Relaxed structures: PtNi3Ge4

In PtNi3Ge4, every Ge atom was replaced by Al or Si. Each began in the structure of PtNi3Ge4, and the atoms and the lattice relaxed within its symmetry.

PtNi3Ge4 (Pm), relaxed in PBEsol (VASP):
{"group": "Pm", "cell": {"a": 5.422, "b": 3.503, "c": 5.861, "beta": 90.18}, "sites": [["Ge", "1a", 0.199, 0, 0.5734], ["Ge", "1a", 0.6722, 0, 0.9199], ["Ge", "1b", 0.315, 0.5, 0.1044], ["Ge", "1b", 0.8065, 0.5, 0.4031], ["Ni", "1a", 0.003, 0, 0.1934], ["Ni", "1a", 0.5118, 0, 0.3088], ["Ni", "1b", 0.4967, 0.5, 0.6847], ["Pt", "1b", 0.9959, 0.5, 0.8123]]}

PtNi3Al4 (Pm), relaxed in PBEsol (VASP):
{"group": "Pm", "cell": {"a": 5.061, "b": 3.907, "c": 5.359, "beta": 107.41}, "sites": [["Al", "1a", 0.1937, 0, 0.6002], ["Al", "1a", 0.3951, 0, 0.1524], ["Al", "1b", 0.6078, 0.5, 0.8523], ["Al", "1b", 0.8051, 0.5, 0.384], ["Ni", "1a", 0.6938, 0, 0.5999], ["Ni", "1a", 0.8841, 0, 0.1335], ["Ni", "1b", 0.31, 0.5, 0.4034], ["Pt", "1b", 0.1104, 0.5, 0.8743]]}

PtNi3Si4 (Pm), relaxed in PBEsol (VASP):
{"group": "Pm", "cell": {"a": 5.249, "b": 3.386, "c": 5.68, "beta": 90.25}, "sites": [["Ni", "1a", 0.005, 0, 0.1945], ["Ni", "1a", 0.5122, 0, 0.3112], ["Ni", "1b", 0.4946, 0.5, 0.6842], ["Pt", "1b", 0.9946, 0.5, 0.8135], ["Si", "1a", 0.1895, 0, 0.5679], ["Si", "1a", 0.6643, 0, 0.9251], ["Si", "1b", 0.3264, 0.5, 0.0979], ["Si", "1b", 0.8133, 0.5, 0.4057]]}

PtNi3Si4 (Pm), held on the lattice of PtNi3Ge4, relaxed in PBEsol (VASP):
{"group": "Pm", "cell": {"a": 5.421, "b": 3.504, "c": 5.862, "beta": 90.18}, "sites": [["Ni", "1a", 0.0003, 0, 0.1994], ["Ni", "1a", 0.5058, 0, 0.3053], ["Ni", "1b", 0.4993, 0.5, 0.6888], ["Pt", "1b", 0.9994, 0.5, 0.8098], ["Si", "1a", 0.1919, 0, 0.5698], ["Si", "1a", 0.6731, 0, 0.9254], ["Si", "1b", 0.3225, 0.5, 0.0938], ["Si", "1b", 0.8078, 0.5, 0.4077]]}
